Relaxed structures: Cu3Al2

Biaxial strain was applied to Cu3Al2 in the (001) plane. Positive strain is tensile. Indices refer to the conventional cell of the ordered crystal (C2/m). On the tetragonal axes of the simpler crystal in which Al and Cu aren't told apart, (001) is of the type {301}. The atoms and the rest of the lattice relaxed, so that the only stress is the imposed one.

Cu3Al2 (C2/m), +0.5% biaxial strain in the (001) plane, relaxed in PBEsol (GPAW):
{"group": "C2/m", "cell": {"a": 8.671, "b": 2.921, "c": 6.337, "beta": 127.4}, "sites": [["Al", "4i", 0.1942, 0, 0.2785], ["Cu", "2c", 0, 0, 0.5], ["Cu", "4i", 0.0974, 0.5, 0.8895]]}

Cu3Al2 (C2/m), +1% biaxial strain in the (001) plane, relaxed in PBEsol (GPAW):
{"group": "C2/m", "cell": {"a": 8.714, "b": 2.935, "c": 6.35, "beta": 128.11}, "sites": [["Al", "4i", 0.1946, 0, 0.2785], ["Cu", "2c", 0, 0, 0.5], ["Cu", "4i", 0.097, 0.5, 0.889]]}

Cu3Al2 (C2/m), +1.5% biaxial strain in the (001) plane, relaxed in PBEsol (GPAW):
{"group": "C2/m", "cell": {"a": 8.757, "b": 2.95, "c": 6.364, "beta": 128.84}, "sites": [["Al", "4i", 0.1951, 0, 0.2786], ["Cu", "2c", 0, 0, 0.5], ["Cu", "4i", 0.0966, 0.5, 0.8884]]}

Cu3Al2 (C2/m), +1.5% biaxial strain in the (001) plane, other dimensions held, relaxed in PBEsol (GPAW):
{"group": "C2/m", "cell": {"a": 8.758, "b": 2.95, "c": 6.36, "beta": 127.17}, "sites": [["Al", "4i", 0.1938, 0, 0.2778], ["Cu", "2c", 0, 0, 0.5], ["Cu", "4i", 0.0974, 0.5, 0.8893]]}
